Relaxed structures: Ge3N4

The amount of O in Ge3N4 was varied, by putting it in place of one N atom in cells of 28 and 14 atoms. In each cell the atoms and the lattice relaxed.

O substituting for N in Ge3N4 (I-43d), 6.25% O, relaxed in PBEsol (VASP):
{"group": "R3", "cell": {"a": 9.704, "c": 11.815}, "sites": [["Ge", "9b", 0.0407, 0.2077, 0.9586], ["Ge", "9b", 0.0423, 0.2087, 0.458], ["Ge", "9b", 0.0425, 0.8264, 0.2087], ["Ge", "9b", 0.0429, 0.8356, 0.7084], ["N", "3a", 0, 0, 0.4697], ["N", "3a", 0, 0, 0.7225], ["N", "3a", 0, 0, 0.9774], ["N", "9b", 0.0152, 0.5344, 0.0097], ["N", "9b", 0.0163, 0.4818, 0.7583], ["N", "9b", 0.0174, 0.4822, 0.2586], ["N", "9b", 0.0187, 0.535, 0.5088], ["O", "3a", 0, 0, 0.2228]]}

O substituting for N in Ge3N4 (I-43d), 12.5% O, relaxed in PBEsol (VASP):
{"group": "R3", "cell": {"a": 9.774, "c": 5.916}, "sites": [["Ge", "9b", 0.162, 0.4516, 0.5846], ["Ge", "9b", 0.1667, 0.7081, 0.0838], ["N", "3a", 0, 0, 0.4455], ["N", "9b", 0.1484, 0.7992, 0.3501], ["N", "9b", 0.1487, 0.3492, 0.8528], ["O", "3a", 0, 0, 0.9406]]}
